Relaxed structures: La3Ti2N3O4

In La3Ti2N3O4, every Ti atom was replaced by Si or Ge. Each began in the structure of La3Ti2N3O4, and the atoms and the lattice relaxed within its symmetry.

La3Si2N3O4 (I-4m2), held on the lattice of La3Ti2N3O4, relaxed in PBE (VASP):
{"group": "I-4m2", "cell": {"a": 3.946, "c": 20.784}, "sites": [["La", "2b", 0, 0, 0.5], ["La", "4e", 0, 0, 0.3213], ["N", "2a", 0, 0, 0], ["N", "4f", 0, 0.5, 0.5956], ["O", "4e", 0, 0, 0.1991], ["O", "4f", 0, 0.5, 0.0978], ["Si", "4e", 0, 0, 0.0857]]}
